Relaxed structures: Ga7Te10

In Ga7Te10, one Te atom in 20 (site 1 of 5) was replaced by Fe, Cu or Cd. All runs used one cell of 34 atoms, in which the atoms and the lattice relaxed.

Ga7Te10 (R32), relaxed in PBEsol:
{"group": "R32", "cell": {"a": 14.283, "c": 17.77}, "sites": [["Ga", "6c", 0, 0, 0.0693], ["Ga", "18f", 0.0046, 0.4176, 0.7491], ["Ga", "18f", 0.0792, 0.1927, 0.2698], ["Te", "6c", 0, 0, 0.3355], ["Te", "9d", 0, 0.5904, 0], ["Te", "9e", 0, 0.1697, 0.5], ["Te", "18f", 0.0313, 0.4679, 0.3963], ["Te", "18f", 0.0501, 0.859, 0.1283]]}

Fe substituting for Te (site 1 of 5) in Ga7Te10 (R32), 1 in 20, spin-polarized, relaxed in PBEsol:
{"group": "R3", "cell": {"a": 13.92, "c": 17.309}, "sites": [["Fe", "3a", 0, 0, 0.3917], ["Ga", "3a", 0, 0, 0.0701], ["Ga", "3a", 0, 0, 0.9304], ["Ga", "9b", 0.0142, 0.4264, 0.2411], ["Ga", "9b", 0.0196, 0.4332, 0.742], ["Ga", "9b", 0.0598, 0.1498, 0.2958], ["Ga", "9b", 0.1981, 0.0867, 0.7274], ["Te", "3a", 0, 0, 0.6598], ["Te", "9b", 0.0089, 0.5985, 0.9933], ["Te", "9b", 0.0346, 0.4727, 0.3921], ["Te", "9b", 0.0416, 0.8583, 0.1404], ["Te", "9b", 0.1287, 0.3648, 0.9276], ["Te", "9b", 0.168, 0.0322, 0.4859], ["Te", "9b", 0.1838, 0.7143, 0.5371]]}

Cu substituting for Te (site 1 of 5) in Ga7Te10 (R32), 1 in 20, relaxed in PBEsol:
{"group": "R3", "cell": {"a": 13.961, "c": 17.419}, "sites": [["Cu", "3a", 0, 0, 0.3802], ["Ga", "3a", 0, 0, 0.0692], ["Ga", "3a", 0, 0, 0.9299], ["Ga", "9b", 0.0095, 0.4228, 0.2428], ["Ga", "9b", 0.014, 0.43, 0.7438], ["Ga", "9b", 0.0681, 0.1582, 0.2881], ["Ga", "9b", 0.1979, 0.0873, 0.728], ["Te", "3a", 0, 0, 0.6611], ["Te", "9b", 0.0075, 0.6021, 0.9968], ["Te", "9b", 0.0341, 0.4699, 0.3932], ["Te", "9b", 0.0416, 0.8565, 0.1369], ["Te", "9b", 0.132, 0.3672, 0.9302], ["Te", "9b", 0.1657, 0.0221, 0.4893], ["Te", "9b", 0.1848, 0.7136, 0.5374]]}

Cd substituting for Te (site 1 of 5) in Ga7Te10 (R32), 1 in 20, relaxed in PBEsol:
{"group": "R3", "cell": {"a": 14.182, "c": 17.525}, "sites": [["Cd", "3a", 0, 0, 0.3692], ["Ga", "3a", 0, 0, 0.0707], ["Ga", "3a", 0, 0, 0.9313], ["Ga", "9b", 0.0003, 0.419, 0.2473], ["Ga", "9b", 0.0089, 0.424, 0.7457], ["Ga", "9b", 0.0804, 0.1814, 0.2803], ["Ga", "9b", 0.1936, 0.0822, 0.7298], ["Te", "3a", 0, 0, 0.6628], ["Te", "9b", 0.0328, 0.4682, 0.396], ["Te", "9b", 0.0455, 0.8569, 0.1317], ["Te", "9b", 0.0751, 0.7319, 0.325], ["Te", "9b", 0.1312, 0.3664, 0.9324], ["Te", "9b", 0.1675, 0.0109, 0.4956], ["Te", "9b", 0.1872, 0.7126, 0.5382]]}
